Relaxed structures: SiGe

In SiGe, one Si atom in 18 was replaced by Ga or Sb. All runs used one cell of 36 atoms, in which the atoms and the lattice relaxed.

Ga substituting for Si in SiGe (P-3m1), 1 in 18, relaxed in PBE (GPAW):
{"group": "R3m", "cell": {"a": 11.852, "c": 19.676}, "sites": [["Ga", "3a", 0, 0, 0.129], ["Ge", "3a", 0, 0, 0.2545], ["Ge", "3a", 0, 0, 0.5884], ["Ge", "3a", 0, 0, 0.9218], ["Ge", "9b", 0.1089, 0.5545, 0.634], ["Ge", "9b", 0.1102, 0.2205, 0.3026], ["Ge", "9b", 0.1104, 0.5552, 0.3011], ["Ge", "18c", 0.0007, 0.3349, 0.9208], ["Si", "3a", 0, 0, 0.464], ["Si", "3a", 0, 0, 0.7973], ["Si", "9b", 0.1072, 0.5536, 0.7575], ["Si", "9b", 0.11, 0.555, 0.0929], ["Si", "9b", 0.1104, 0.5552, 0.4255], ["Si", "18c", 0.0015, 0.3341, 0.13]]}

Sb substituting for Si in SiGe (P-3m1), 1 in 18, relaxed in PBE (GPAW):
{"group": "R3m", "cell": {"a": 11.942, "c": 19.628}, "sites": [["Ge", "3a", 0, 0, 0.2662], ["Ge", "3a", 0, 0, 0.5884], ["Ge", "3a", 0, 0, 0.9226], ["Ge", "9b", 0.1067, 0.5534, 0.9686], ["Ge", "9b", 0.109, 0.5545, 0.6315], ["Ge", "9b", 0.1108, 0.2217, 0.6338], ["Ge", "18c", 0.001, 0.3343, 0.2547], ["Sb", "3a", 0, 0, 0.1306], ["Si", "3a", 0, 0, 0.4636], ["Si", "3a", 0, 0, 0.7972], ["Si", "9b", 0.0923, 0.5461, 0.7551], ["Si", "9b", 0.1108, 0.5554, 0.0929], ["Si", "9b", 0.1109, 0.2217, 0.7587], ["Si", "18c", 0.003, 0.3341, 0.4637]]}
